Computed properties of CdSn3Se2Te2 (R3m)

This crystal was modelled from MgPb3Se2Te2 (R3m; itself made from PbSe by substitution) by replacing Mg by Cd, then replacing Pb by Sn.

The geometry is from r2SCAN (VASP, 500 eV cutoff) under symmetry constraints. Single-point runs followed with the hybrid HSE06 (VASP). Values from PBEsol (VASP) and the machine-learned potential SevenNet-0 follow a separate relaxation.

Computing times, on virtual CPUs of a shared AMD EPYC server
Method | k-points | One run
r2SCAN (VASP) | 7×7×7 | 4.5 min on 8 CPUs
PBEsol (VASP) | 7×7×7 | 3.1 min on 2 CPUs
mBEEF (VASP) | 7×7×7 | 15 min on 2 CPUs
SCAN (VASP) | 7×7×7 | 3.8 min on 4 CPUs
HSE06 (VASP) | 4×4×4 | 21 min on 16 CPUs
SevenNet-0 | n/a | under 1 s on 1 CPU
One run is the wall time to compute the 8-atom cell from scratch, at fixed geometry with those k-points, plus any analysis of its bands, orbitals and charges, which differs between methods.

Spin-orbit coupling is left out of the properties listed below, though the crystal holds Te.

Method | Band gap (eV) | Formation energy (eV/atom) | Volume per atom (Å³)
r2SCAN | 0.02 | −0.369 | 28.75
HSE06 | 0.24 | n/a | n/a
PBEsol | 0.00 | −0.357 | 27.62
SevenNet-0 | n/a | −0.393 | 29.24

At 0 K, SevenNet-0 finds almost no stiffness against one strain.

The crystal is trigonal (R3m). Its primitive cell in fractional coordinates:
a, b, c = 4.341, 4.341, 14.316 Å; α, β, γ = 98.72°, 98.72°, 60°
Cd 0.9955 0.9955 0.9864
Se 0.63 0.63 0.89
Se 0.1253 0.1253 0.3759
Te 0.877 0.877 0.6309
Te 0.373 0.373 0.1191
Sn 0.2535 0.2535 0.7604
Sn 0.496 0.496 0.488
Sn 0.7498 0.7498 0.2493

Cd has 3 Se at 2.85 and 3 Te at 3.13 Å; Sn has 3 Se at 2.96 to 3.10 and 3 Te at 3.10 to 3.22 Å.